Tetragonal Nb4Sn3 from first principles

The starting structure is a calculated one from the Alexandria database (agm003290270).

Method
The geometry is from r2SCAN (our DFT code, 500 eV cutoff) under symmetry constraints. Single-point runs followed with the hybrid HSE06 (our DFT code). Values from PBEsol (our DFT code) and the machine-learned potential PET-OMat-S follow a separate relaxation.

Computing times, on virtual CPUs of a shared AMD EPYC server
Method | k-points | One run
r2SCAN (our DFT code) | 11×11×11 | 2 min on 1 CPU
r2SCAN (VASP) | 11×11×11 | not given
PBEsol (our DFT code) | 11×11×11 | 48 s on 1 CPU
mBEEF (VASP) | 11×11×11 | not given
r2SCAN (our DFT code, second run) | 11×11×11 | 61 s on 1 CPU
HSE06 (our DFT code) | 10×10×10 | 72 s on 16 CPUs
HISS (our DFT code) | 10×10×10 | 71 s on 16 CPUs
PET-OMat-S | n/a | under 1 s on 1 CPU
PBEsol+DMFT (w2dynamics) | 10×10×10 | not given
One run is the wall time to compute the 7-atom cell from scratch, at fixed geometry with those k-points, plus any analysis of its bands, orbitals and charges, which differs between methods. DMFT's k-points and times are for primitive cells, which can have fewer atoms, and one run covers its bands and all the iterations of its loop.

HSE06 tends to make a metal's bands too wide and its moments too large, so a GGA is often nearer to measurement. The density of states is a broadened average over interpolated bands, and can be 20% or more from the value at the Fermi level itself.

Properties
Property | r2SCAN | HSE06 | PBEsol | PET-OMat-S
Formation energy (eV/atom) | −0.149 | n/a | −0.186 | −0.119
Volume per atom (Å³) | 19.62 | n/a | 19.17 | 19.92
Bulk modulus (GPa) | n/a | n/a | 149 | 132
Density of states at E_F (states/eV per atom) | 0.61 | 0.45 | 0.64 | n/a
Shear modulus (GPa) | n/a | n/a | 76 | 63
Debye temperature from elasticity (K) | n/a | n/a | 359 | 329
Highest phonon at Γ (cm⁻¹) | n/a | n/a | 222 | 211

It has no band gap in r2SCAN, and the states at the Fermi level are mainly Nb d. It has none in HSE06 or HISS either. Dynamical mean-field theory (PBEsol+DMFT in w2dynamics; U = 3 eV and J = 0.48 eV on Nb d) describes the paramagnet at 600 K. Such results depend on U and J. The paramagnet is a Fermi liquid. It has a mass enhancement of 1.1 and no large unscreened d moment.

Stability
At 0 K, PBEsol finds no imaginary vibration at the zone centre.

Structure
{"space_group": "I4/mmm (No. 139)", "abc_angstrom": [3.605, 3.605, 21.134], "angles": [90, 90, 90], "sites": [["Nb", "4e", 0, 0, 0.1396], ["Nb", "4e", 0, 0, 0.4288], ["Sn", "2a", 0, 0, 0], ["Sn", "4e", 0, 0, 0.2906]]}